Relaxed structures: Au2PdIn3Sn6

Biaxial strain was applied to Au2PdIn3Sn6 in the (100) plane. Positive strain is tensile. Indices refer to the conventional cell of the ordered crystal (Cm). The atoms and the rest of the lattice relaxed, so that the only stress is the imposed one.

Au2PdIn3Sn6 (Cm), -1.5% biaxial strain in the (100) plane, relaxed in PBEsol:
{"group": "Cm", "cell": {"a": 24.167, "b": 4.281, "c": 5.717, "beta": 90.6}, "sites": [["Au", "2a", 0.3406, 0, 0.5036], ["Au", "2a", 0.492, 0.5, 0.0076], ["In", "2a", 0.165, 0.5, 0.485], ["In", "2a", 0.1767, 0.5, 0.9812], ["In", "2a", 0.4926, 0.5, 0.5015], ["Pd", "2a", 0.3329, 0, 0.0026], ["Sn", "2a", 0.0557, 0.5, 0.1958], ["Sn", "2a", 0.0991, 0, 0.7876], ["Sn", "2a", 0.2396, 0, 0.2576], ["Sn", "2a", 0.2895, 0.5, 0.7549], ["Sn", "2a", 0.3825, 0.5, 0.2239], ["Sn", "2a", 0.4338, 0, 0.7986]]}

Au2PdIn3Sn6 (Cm), -0.75% biaxial strain in the (100) plane, relaxed in PBEsol:
{"group": "Cm", "cell": {"a": 23.923, "b": 4.313, "c": 5.761, "beta": 90.56}, "sites": [["Au", "2a", 0.3407, 0, 0.5025], ["Au", "2a", 0.4921, 0.5, 0.0083], ["In", "2a", 0.1651, 0.5, 0.4867], ["In", "2a", 0.1768, 0.5, 0.9825], ["In", "2a", 0.4925, 0.5, 0.5015], ["Pd", "2a", 0.3328, 0, 0.0017], ["Sn", "2a", 0.0549, 0.5, 0.1958], ["Sn", "2a", 0.0998, 0, 0.7888], ["Sn", "2a", 0.2389, 0, 0.2566], ["Sn", "2a", 0.2904, 0.5, 0.7545], ["Sn", "2a", 0.3816, 0.5, 0.2222], ["Sn", "2a", 0.4345, 0, 0.7989]]}

Au2PdIn3Sn6 (Cm), +0.75% biaxial strain in the (100) plane, relaxed in PBEsol:
{"group": "Cm", "cell": {"a": 23.405, "b": 4.378, "c": 5.848, "beta": 90.32}, "sites": [["Au", "2a", 0.3404, 0, 0.5022], ["Au", "2a", 0.4926, 0.5, 0.0074], ["In", "2a", 0.1644, 0.5, 0.4889], ["In", "2a", 0.1775, 0.5, 0.9846], ["In", "2a", 0.4921, 0.5, 0.5001], ["Pd", "2a", 0.3325, 0, 0.0025], ["Sn", "2a", 0.0535, 0.5, 0.1933], ["Sn", "2a", 0.1018, 0, 0.7885], ["Sn", "2a", 0.2367, 0, 0.2577], ["Sn", "2a", 0.2927, 0.5, 0.7551], ["Sn", "2a", 0.3798, 0.5, 0.2201], ["Sn", "2a", 0.4359, 0, 0.7995]]}

Au2PdIn3Sn6 (Cm), +1.5% biaxial strain in the (100) plane, relaxed in PBEsol:
{"group": "Cm", "cell": {"a": 23.145, "b": 4.411, "c": 5.892, "beta": 90.17}, "sites": [["Au", "2a", 0.3403, 0, 0.5021], ["Au", "2a", 0.4928, 0.5, 0.0065], ["In", "2a", 0.1639, 0.5, 0.4902], ["In", "2a", 0.1779, 0.5, 0.986], ["In", "2a", 0.4922, 0.5, 0.499], ["Pd", "2a", 0.3324, 0, 0.0032], ["Sn", "2a", 0.0528, 0.5, 0.1923], ["Sn", "2a", 0.1028, 0, 0.7877], ["Sn", "2a", 0.2356, 0, 0.2598], ["Sn", "2a", 0.2938, 0.5, 0.755], ["Sn", "2a", 0.3789, 0.5, 0.2193], ["Sn", "2a", 0.4367, 0, 0.799]]}

Au2PdIn3Sn6 (Cm), +1.5% biaxial strain in the (100) plane, other dimensions held, relaxed in PBEsol:
{"group": "Cm", "cell": {"a": 23.662, "b": 4.411, "c": 5.892, "beta": 90.46}, "sites": [["Au", "2a", 0.3402, 0, 0.5045], ["Au", "2a", 0.4918, 0.5, 0.0089], ["In", "2a", 0.1635, 0.5, 0.4834], ["In", "2a", 0.1783, 0.5, 0.9788], ["In", "2a", 0.4922, 0.5, 0.501], ["Pd", "2a", 0.333, 0, 0.0053], ["Sn", "2a", 0.0535, 0.5, 0.1858], ["Sn", "2a", 0.1011, 0, 0.7936], ["Sn", "2a", 0.2376, 0, 0.2556], ["Sn", "2a", 0.2938, 0.5, 0.7586], ["Sn", "2a", 0.3796, 0.5, 0.2221], ["Sn", "2a", 0.4354, 0, 0.8023]]}
